Relaxed structures: LaIrCoSi2

One point defect at a time was put into LaIrCoSi2: Si vacancy; Co vacancy; Si-on-Co antisite. The perfect cell has 25 atoms. Its lattice was held, and the atoms relaxed.

LaIrCoSi2 (I-4m2), relaxed in r2SCAN+rVV10:
{"group": "I-4m2", "cell": {"a": 4.028, "c": 10.332}, "sites": [["Co", "2d", 0, 0.5, 0.75], ["Ir", "2c", 0, 0.5, 0.25], ["La", "2a", 0, 0, 0], ["Si", "4e", 0, 0, 0.3675]]}

A neutral Si vacancy in LaIrCoSi2 (I-4m2), 25-atom cell, relaxed in r2SCAN:
24
Lattice="-2.0178 6.0535 -5.1954 -2.0178 6.0535 5.1954 6.0535 2.0178 -5.1954" pbc="T T T"
Ir 4.061 6.042 -7.743
Co 2.047 8.096 -7.739
La 2.018 6.053 -5.184
La 1.947 10.122 -5.191
Si -0.002 4.025 -3.802
Si 4.053 4.043 -3.785
Si -0.018 8.064 -3.785
Si 0 12.107 -3.668
Co -0.053 6.041 -2.707
Co 4.089 6.066 -2.707
Ir 2.024 4.076 -2.643
Ir 2.011 8.031 -2.643
Ir -2.018 8.071 -2.596
Co -0.029 10.064 -2.544
Si 2.007 2.067 -1.433
Si -1.989 6.071 -1.377
Si 2.028 10.04 -1.433
Si -2.047 10.072 -1.377
La 0.07 4.092 -0.032
La 0.071 8.039 0.004
La 3.966 8.015 -0.032
Si -2.015 6.064 1.394
Ir -0.025 6.065 2.647
Co -2.018 8.071 2.581

A neutral Si vacancy in LaIrCoSi2 (I-4m2), 25-atom cell, relaxed in PBEsol:
24
Lattice="-2.0052 6.0156 -5.1247 -2.0052 6.0156 5.1247 6.0156 2.0052 -5.1247" pbc="T T T"
Ir 4.043 5.999 -7.637
Co 2.033 8.053 -7.637
La 2.005 6.016 -5.141
La 1.939 10.053 -5.109
Si 0.008 3.998 -3.778
Si 4.027 4.014 -3.778
Si -0.017 8.017 -3.778
Si 4.002 8.033 -3.778
Si 0 12.031 -3.642
Co -0.028 6.006 -2.659
Co 4.038 6.025 -2.659
Ir 2.02 4.107 -2.581
Ir 1.991 7.924 -2.581
Ir -2.005 8.021 -2.568
Co -0.028 9.994 -2.512
Si 1.994 2.071 -1.389
Si 2.016 9.96 -1.388
Si -1.976 6.035 -1.332
Si -2.034 10.007 -1.332
La 0.065 4.076 -0.028
La 0.066 7.994 0.016
La 3.945 7.956 -0.028
Co -2.005 8.021 2.547
Ir -0.033 6.032 2.612

A neutral Si vacancy in LaIrCoSi2 (I-4m2), 25-atom cell, relaxed in r2SCAN+rVV10:
24
Lattice="-2.0139 6.0417 -5.1659 -2.0139 6.0417 5.1659 6.0417 2.0139 -5.1659" pbc="T T T"
Ir 4.054 6.03 -7.699
Co 2.042 8.082 -7.696
La 2.014 6.042 -5.159
La 1.942 10.104 -5.162
Si 0 4.016 -3.787
Si 4.046 4.036 -3.776
Si -0.018 8.048 -3.776
Si 0 12.083 -3.654
Co -0.048 6.03 -2.687
Co 4.075 6.054 -2.687
Ir 2.023 4.074 -2.622
Ir 2.005 8.009 -2.622
Ir -2.014 8.056 -2.584
Co -0.028 10.043 -2.53
Si 2.003 2.063 -1.414
Si -1.986 6.06 -1.361
Si 2.025 10.02 -1.414
Si -2.042 10.051 -1.361
La 0.072 4.089 -0.034
La 0.072 8.021 0.004
La 3.956 7.994 -0.034
Si -2.014 6.053 1.378
Ir -0.027 6.054 2.633
Co -2.014 8.056 2.568

A neutral Co vacancy in LaIrCoSi2 (I-4m2), 25-atom cell, relaxed in r2SCAN:
{"group": "I-4", "cell": {"a": 9.024, "c": 10.391}, "sites": [["Co", "8g", 0.1018, 0.7015, 0.4981], ["Ir", "2b", 0, 0, 0.5], ["Ir", "8g", 0.1011, 0.6925, 0.0018], ["La", "2d", 0, 0.5, 0.75], ["La", "8g", 0.1009, 0.1967, 0.2464], ["Si", "4f", 0, 0.5, 0.1244], ["Si", "8g", 0.0976, 0.1997, 0.6158], ["Si", "8g", 0.0993, 0.1977, 0.8971]]}

A neutral Co vacancy in LaIrCoSi2 (I-4m2), 25-atom cell, relaxed in PBEsol:
{"group": "I-4", "cell": {"a": 8.968, "c": 10.249}, "sites": [["Co", "8g", 0.1018, 0.7017, 0.4988], ["Ir", "2b", 0, 0, 0.5], ["Ir", "8g", 0.1019, 0.6921, 0.0008], ["La", "2d", 0, 0.5, 0.75], ["La", "8g", 0.1011, 0.1978, 0.2463], ["Si", "4f", 0, 0.5, 0.1254], ["Si", "8g", 0.0974, 0.1987, 0.6206], ["Si", "8g", 0.0986, 0.1964, 0.894]]}

A neutral Co vacancy in LaIrCoSi2 (I-4m2), 25-atom cell, relaxed in r2SCAN+rVV10:
{"group": "I-4", "cell": {"a": 9.006, "c": 10.332}, "sites": [["Co", "8g", 0.1017, 0.7015, 0.4983], ["Ir", "2b", 0, 0, 0.5], ["Ir", "8g", 0.1013, 0.6926, 0.0015], ["La", "2d", 0, 0.5, 0.75], ["La", "8g", 0.1008, 0.197, 0.2464], ["Si", "4f", 0, 0.5, 0.1246], ["Si", "8g", 0.0976, 0.1994, 0.6171], ["Si", "8g", 0.0993, 0.1978, 0.896]]}

A neutral Si-on-Co antisite in LaIrCoSi2 (I-4m2), 25-atom cell, relaxed in r2SCAN:
{"group": "I-4", "cell": {"a": 9.024, "c": 10.391}, "sites": [["Co", "8g", 0.1017, 0.7013, 0.4994], ["Ir", "2b", 0, 0, 0.5], ["Ir", "8g", 0.0991, 0.701, 0], ["La", "2d", 0, 0.5, 0.75], ["La", "8g", 0.0975, 0.2012, 0.2498], ["Si", "2a", 0, 0, 0], ["Si", "4f", 0, 0.5, 0.1151], ["Si", "8g", 0.0992, 0.2012, 0.6163], ["Si", "8g", 0.105, 0.209, 0.8767]]}

A neutral Si-on-Co antisite in LaIrCoSi2 (I-4m2), 25-atom cell, relaxed in PBEsol:
{"group": "I-4", "cell": {"a": 8.968, "c": 10.249}, "sites": [["Co", "8g", 0.1016, 0.7009, 0.4991], ["Ir", "2b", 0, 0, 0.5], ["Ir", "8g", 0.0983, 0.7018, 0.0006], ["La", "2d", 0, 0.5, 0.75], ["La", "8g", 0.0973, 0.2005, 0.25], ["Si", "2a", 0, 0, 0], ["Si", "4f", 0, 0.5, 0.1188], ["Si", "8g", 0.0994, 0.2019, 0.6187], ["Si", "8g", 0.1053, 0.2099, 0.8728]]}

A neutral Si-on-Co antisite in LaIrCoSi2 (I-4m2), 25-atom cell, relaxed in r2SCAN+rVV10:
{"group": "I-4", "cell": {"a": 9.006, "c": 10.332}, "sites": [["Co", "8g", 0.1016, 0.7012, 0.4993], ["Ir", "2b", 0, 0, 0.5], ["Ir", "8g", 0.099, 0.701, 0.0002], ["La", "2d", 0, 0.5, 0.75], ["La", "8g", 0.0976, 0.201, 0.2499], ["Si", "2a", 0, 0, 0], ["Si", "4f", 0, 0.5, 0.1165], ["Si", "8g", 0.0993, 0.2013, 0.6171], ["Si", "8g", 0.1049, 0.209, 0.8758]]}
